Computed properties of Cr2MoCu12 (I4/m)

Cr2MoCu12 was derived from CrAu4 (I4/m) by replacing 33.3% of the Cr by Mo in an ordered pattern, then replacing Au by Cu.

PBEsol: plane-wave DFT (VASP), gave the structure
PET-OMat-S: machine-learned potential, relaxed for itself
MVS: meta-GGA DFT (VASP), at the PBEsol geometry

Computing times, on virtual CPUs of a shared Intel Xeon server
Method | k-points | One run
PBEsol (VASP) | 5×5×5 | not given
MVS (VASP) | 5×5×5 | not given
PET-OMat-S | n/a | under 1 s on 1 CPU
PBEsol+DMFT (w2dynamics) | 6×6×6 | 9.2 min on 16 CPUs
One run is the wall time to compute the 15-atom cell from scratch, at fixed geometry with those k-points, plus any analysis of its bands, orbitals and charges, which differs between methods. DMFT's k-points and times are for primitive cells, which can have fewer atoms, and one run covers its bands and all the iterations of its loop.

MVS is the meta-GGA “made very simple”, a forerunner of SCAN. Bulk Cr2MoCu12 was computed with parallel spins. At its relaxed geometry under PBEsol, one antiparallel start ends about 45 meV per magnetic atom higher, and no other order was tried.

Property | PBEsol | PET-OMat-S | MVS
Formation energy (eV/atom) | 0.221 | 0.206 | n/a
Spin moment per atom (μB) | 0.48 | n/a | 0.52
Volume per atom (Å³) | 11.99 | 12.50 | n/a
Bulk modulus (GPa) | n/a | 133 | n/a

It has no band gap in PBEsol, and the states at the Fermi level are mainly Cr d, Cu d and Mo d. Dynamical mean-field theory (PBEsol+DMFT in w2dynamics; U = 4.5 eV and J = 0.7 eV on Cr d; U = 3.2 eV and J = 0.53 eV on Mo d) describes the paramagnet at 600 K. Such results depend on U and J. The paramagnet is a bad metal, in which d electrons of Cr scatter too strongly to form quasiparticles, so it has no mass enhancement. It has unscreened d moments of up to 3.9 μB.

At 0 K, PET-OMat-S finds no imaginary vibration at the zone centre. In PBEsol it is unstable against its elements.

The crystal is tetragonal (I4/m). Its primitive cell in fractional coordinates:
a, b, c = 5.737, 5.737, 6.807 Å; α, β, γ = 114.93°, 65.07°, 90°
Mo 0 0 0
Cr 0.3322 0.6678 0.3357
Cr 0.6678 0.3322 0.6643
Cu 0.2004 0.4033 0
Cu 0.5306 0.0683 0.3338
Cu 0.8644 0.7346 0.6662
Cu 0.4694 0.9317 0.6662
Cu 0.7996 0.5967 0
Cu 0.1356 0.2654 0.3338
Cu 0.5967 0.2004 0
Cu 0.9317 0.8644 0.3338
Cu 0.2654 0.5306 0.6662
Cu 0.0683 0.1356 0.6662
Cu 0.4033 0.7996 0
Cu 0.7346 0.4694 0.3338